Crystal record: Ti2Mo2C3N (R-3m)

This crystal was built from Ti2Cr2C3N (R-3m; itself made from Ti4C3N by substitution) by replacing Cr by Mo.

Method
Our DFT code relaxed the cell in r2SCAN, with our DFT code's soft PAW datasets, plane waves to 500 eV, Gaussian smearing of 0.1 eV. A copy was also relaxed with the hybrid HSE06 (our DFT code), PBEsol (our DFT code) and the machine-learned potential MACE-MPA-0.

Computing times, on virtual CPUs of a shared AMD EPYC server
Method | k-points | One run
r2SCAN (our DFT code) | 13×13×13 | 89 s on 1 CPU
r2SCAN (VASP) | 13×13×13 | not given
PBEsol (our DFT code) | 13×13×13 | 54 s on 1 CPU
r2SCAN+rVV10 (our DFT code) | 13×13×13 | 54 s on 1 CPU
HSE06 (our DFT code) | 11×11×11 | 40 s on 12 CPUs
MACE-MPA-0 | n/a | under 1 s on 1 CPU
PBEsol+DMFT (w2dynamics) | 12×12×12 | not given
One run is the wall time to compute the 8-atom cell from scratch, at fixed geometry with those k-points, plus any analysis of its bands, orbitals and charges, which differs between methods. DMFT's k-points and times are for primitive cells, which can have fewer atoms, and one run covers its bands and all the iterations of its loop.

A machine-learned potential finds that this structure, once disturbed, distorts and gains at least 11 meV per atom. The formation energy's elemental references include diamond-cubic C. HSE06 tends to make a metal's bands too wide and its moments too large, so a GGA is often nearer to measurement. The density of states is a broadened average over interpolated bands, and can be 20% or more from the value at the Fermi level itself.

Structure
Trigonal, R-3m (No. 166, hexagonal axes), with a = 3.047 Å, c = 30.065 Å
C 6c (0, 0, 0.2519), 3b (0, 0, 1/2)
N 3a (0, 0, 0)
Ti 6c (0, 0, 0.3759)
Mo 6c (0, 0, 0.1220)

Stability
At 0 K, PBEsol finds no imaginary vibration at the zone centre, though MACE-MPA-0 finds a vibration that is very soft or unstable.

Properties
Property | r2SCAN | HSE06 | PBEsol | MACE-MPA-0
Formation energy (eV/atom) | −0.767 | −0.701 | −0.740 | −0.646
Volume per atom (Å³) | 10.07 | 9.87 | 9.87 | 10.06
Bulk modulus (GPa) | n/a | n/a | 318 | n/a
Density of states at E_F (states/eV per atom) | 0.31 | 0.24 | 0.33 | n/a
Shear modulus (GPa) | n/a | n/a | 195 | n/a
Debye temperature from elasticity (K) | n/a | n/a | 808 | n/a
Highest phonon at Γ (cm⁻¹) | n/a | 724 | 705 | 639

It has no band gap in r2SCAN, and the states at the Fermi level are mainly Mo d and Ti d. It has none in HSE06 either. Dynamical mean-field theory (PBEsol+DMFT in w2dynamics; U = 3.7 eV and J = 0.53 eV on Mo d; U = 4.6 eV and J = 0.57 eV on Ti d; a static U of 6 eV on N p) describes the paramagnet at 600 K. Such results depend on U and J, and some true Mott insulators stay metals. The paramagnet is a Fermi liquid. It has a mass enhancement of 1.1 and no large unscreened d moment.